Computed properties of Mo3ReS7Se (P3m1)

The starting structure is that of MoS2 (P6_3/mmc), with 1/8 of the S replaced by Se and 1/4 of the Mo replaced by Re in one ordered arrangement.

PBE+D3(BJ): plane-wave DFT (GPAW), gave the structure

Computing times, on virtual CPUs of a shared server
Method | k-points | One run
PBE+D3(BJ) (GPAW) | 12×12×2 | 6.2 min on 8 CPUs
One run is the wall time to compute the 12-atom cell from scratch, at fixed geometry with those k-points, plus any analysis of its bands, orbitals and charges, which differs between methods.

A machine-learned potential finds that this structure, once disturbed, distorts and gains at least 12 meV per atom. The density of states is a broadened average over interpolated bands, and can be 20% or more from the value at the Fermi level itself. The formation energy's elemental references include the S8 molecule. The spins were started parallel, and another order may lie lower.

Property | PBE+D3(BJ)
Formation energy (eV/atom) | −0.816
Spin moment per atom (μB) | 0.04
Volume per atom (Å³) | 17.45
Density of states within 0.4 eV of E_F (states/eV per atom) | 0.27

It has no band gap in PBE+D3(BJ), and the states at the Fermi level are mainly Re d.

data_Mo3ReS7Se
_symmetry_space_group_name_H-M 'P3m1'
_symmetry_Int_Tables_number 156
_cell_length_a 3.169
_cell_length_b 3.169
_cell_length_c 24.079
_cell_angle_alpha 90
_cell_angle_beta 90
_cell_angle_gamma 120
loop_
_atom_site_label
_atom_site_fract_x
_atom_site_fract_y
_atom_site_fract_z
S1 0.3333 0.6667 0.3046
S2 0 0 0.1875
S3 0 0 0.0596
S4 0.3333 0.6667 0.8126
S5 0 0 0.6925
S6 0.3333 0.6667 0.9423
S7 0 0 0.5629
Se1 0.3333 0.6667 0.4405
Mo1 0 0 0.3688
Mo2 0.3333 0.6667 0.6277
Mo3 0 0 0.8774
Re1 0.3333 0.6667 0.1236